Relaxed structures: CoNiO2

The amount of F in CoNiO2 was varied, by putting it in place of one O atom in cells of 28, 16 and 8 atoms. In each cell the atoms and the lattice relaxed.

CoNiO2 (R-3m), spin-polarized, not the ground state, relaxed in PBEsol (VASP):
{"group": "R-3m", "cell": {"a": 2.852, "c": 15.035}, "sites": [["Co", "3b", 0, 0, 0.5], ["Ni", "3a", 0, 0, 0], ["O", "6c", 0, 0, 0.2514]]}

F substituting for O in CoNiO2 (R-3m), 12.5% F, spin-polarized, not the ground state, relaxed in PBEsol (VASP):
{"group": "R3m", "cell": {"a": 5.764, "c": 15.289}, "sites": [["Co", "3a", 0, 0, 0.4947], ["Co", "9b", 0.1897, 0.3793, 0.8336], ["F", "3a", 0, 0, 0.7797], ["Ni", "3a", 0, 0, 0.991], ["Ni", "9b", 0.1715, 0.343, 0.3286], ["O", "3a", 0, 0, 0.2577], ["O", "9b", 0.0003, 0.5001, 0.7454], ["O", "9b", 0.0063, 0.5032, 0.2514]]}

F substituting for O in CoNiO2 (R-3m), 25% F, spin-polarized, not the ground state, relaxed in PBEsol (VASP):
8
Lattice="2.8663 0 0 -1.4331 -2.4823 0 -1.4331 0.8274 -10.6485" pbc="T T T"
O -1.433 -0.827 -9.376
Co 0 0 -8.233
F 0 -1.655 -6.665
Ni 1.433 -0.827 -5.048
O 0 0 -3.985
Co 0 -1.655 -2.565
O 1.433 -0.827 -1.315
Ni 0 0 -0.083
